Relaxed structures: MnCoS2

Sheets with different numbers of (001) layers were taken from layered MnCoS2, stacked as in the bulk. Each sheet stands free in vacuum, and its atoms and in-plane lattice relaxed.

MnCoS2 (P-4m2), relaxed in r2SCAN+D3(BJ) (VASP):
{"group": "P-4m2", "cell": {"a": 3.565, "c": 5.012}, "sites": [["Co", "1a", 0, 0, 0], ["Mn", "1b", 0.5, 0.5, 0], ["S", "2g", 0, 0.5, 0.2433]]}

A sheet of MnCoS2 (P-4m2), 1 layer, relaxed in r2SCAN+D3(BJ) (VASP):
4
Lattice="3.5583 0 0 0 3.5583 0 0 0 15.467" pbc="T T F"
S 1.779 0 6.502
Co 0 0 7.733
Mn 1.779 1.779 7.733
S 0 1.779 8.965

A sheet of MnCoS2 (P-4m2), 1 layer, relaxed in rev-vdW-DF2 (VASP):
4
Lattice="3.5727 0 0 0 3.5727 0 0 0 15.467" pbc="T T F"
S 1.786 0 6.49
Co 0 0 7.733
Mn 1.786 1.786 7.733
S 0 1.786 8.977

A sheet of MnCoS2 (P-4m2), 2 layers, relaxed in r2SCAN+D3(BJ) (VASP):
8
Lattice="3.561 0 0 0 3.561 0 0 0 20.4654" pbc="T T F"
S 1.78 0 6.474
Co 0 0 7.703
Mn 1.78 1.78 7.702
S 0 1.78 8.927
S 1.78 0 11.539
Co 0 0 12.762
Mn 1.78 1.78 12.764
S 0 1.78 13.991

A sheet of MnCoS2 (P-4m2), 2 layers, relaxed in rev-vdW-DF2 (VASP):
8
Lattice="3.5768 0 0 0 3.5768 0 0 0 20.4654" pbc="T T F"
S 1.788 0 6.472
Co 0 0 7.713
Mn 1.788 1.788 7.712
S 0 1.788 8.951
S 1.788 0 11.514
Co 0 0 12.752
Mn 1.788 1.788 12.753
S 0 1.788 13.993

A sheet of MnCoS2 (P-4m2), 3 layers, relaxed in r2SCAN+D3(BJ) (VASP):
12
Lattice="3.5619 0 0 0 3.5619 0 0 0 25.4637" pbc="T T F"
S 1.781 0 6.466
Co 0 0 7.694
Mn 1.781 1.781 7.694
S 0 1.781 8.917
S 1.781 0 11.51
Co 0 0 12.732
Mn 1.781 1.781 12.732
S 0 1.781 13.954
S 1.781 0 16.546
Co 0 0 17.769
Mn 1.781 1.781 17.77
S 0 1.781 18.997

A sheet of MnCoS2 (P-4m2), 3 layers, relaxed in rev-vdW-DF2 (VASP):
12
Lattice="3.5794 0 0 0 3.5794 0 0 0 25.4637" pbc="T T F"
S 1.79 0 6.467
Co 0 0 7.706
Mn 1.79 1.79 7.706
S 0 1.79 8.943
S 1.79 0 11.495
Co 0 0 12.732
Mn 1.79 1.79 12.732
S 0 1.79 13.969
S 1.79 0 16.52
Co 0 0 17.757
Mn 1.79 1.79 17.758
S 0 1.79 18.997
